LiNiH3 (Pm-3m)

The starting structure is a calculated one from the Materials Cloud three-dimensional crystals database, as copied in the data set Massive Atomic Diversity.

How was it computed?
Structure relaxed by r2SCAN in our DFT code. Relaxed separately: the hybrid HSE06 (our DFT code) and PBEsol (our DFT code).

Computing times, on virtual CPUs of a shared AMD EPYC server
Method | k-points | One run
r2SCAN (our DFT code) | 11×11×11 | 9.8 s on 1 CPU
r2SCAN (GPAW) | 11×11×11 | not given
PBEsol (our DFT code) | 11×11×11 | 7.9 s on 1 CPU
MS1 (VASP) | 11×11×11 | not given
r2SCAN+rVV10 (our DFT code) | 11×11×11 | 4.6 s on 1 CPU
HSE06 (our DFT code) | 9×9×9 | 16 s on 2 CPUs
RPA@r2SCAN (VASP) | n/a | not given
PBEsol+DMFT (w2dynamics) | 20×20×20 | not given
One run is the wall time to compute the 5-atom cell from scratch, at fixed geometry with those k-points, plus any analysis of its bands, orbitals and charges, which differs between methods. The RPA's time for a cell covers about twenty starts of its program, on the primitive cell and several k-meshes, which count as one run. DMFT's k-points and times are for primitive cells, which can have fewer atoms, and one run covers its bands and all the iterations of its loop.

The properties listed below are for a state with no moment on Ni. HSE06 tends to make a metal's bands too wide and its moments too large, so a GGA is often nearer to measurement. The density of states is a broadened average over interpolated bands, and can be 20% or more from the value at the Fermi level itself.

Where are the atoms?
The crystal is cubic (Pm-3m). Its primitive cell in POSCAR format:
LiNiH3
1.0
3.2175 0 0
0 3.2175 0
0 0 3.2175
H Li Ni
3 1 1
Direct
0 0.5 0.5
0.5 0 0.5
0.5 0.5 0
0 0 0
0.5 0.5 0.5

What is known of its stability?
At 0 K, PBEsol finds no imaginary vibration at the zone centre. The RPA's numerical error is about 5 meV per atom in a crystal with a clear gap and 15 in one without, or at times three times that, so it doesn't resolve smaller differences. Its formation energies count from magnetic elements whose own energies can be 0.1 to 0.2 eV per atom off. In RPA@r2SCAN (VASP), at the r2SCAN geometry, this crystal's formation energy from the elements is −0.159 eV/atom.

What does the calculation predict?
Formation energy (eV/atom): r2SCAN gives −0.284, HSE06 gives −0.281, PBEsol gives −0.313
Volume per atom (Å³): r2SCAN gives 6.66, HSE06 gives 6.63, PBEsol gives 6.62
Bulk modulus (GPa): HSE06 gives 98, PBEsol gives 99
Density of states at E_F (states/eV per atom): r2SCAN gives 0.14, HSE06 gives 0.11, PBEsol gives 0.14
Shear modulus (GPa): HSE06 gives 64, PBEsol gives 61
Debye temperature from elasticity (K): HSE06 gives 759, PBEsol gives 741

It has no band gap in r2SCAN. It has none in HSE06 either. RPA@r2SCAN in the program VASP disagrees on the formation energy, giving −0.159 eV/atom. Dynamical mean-field theory (PBEsol+DMFT in w2dynamics; U = 8.5 eV and J = 0.93 eV on Ni d) describes the paramagnet at 600 K. Such results depend on U and J. The paramagnet is a Fermi liquid. It has a mass enhancement of 1.2 and no large unscreened d moment.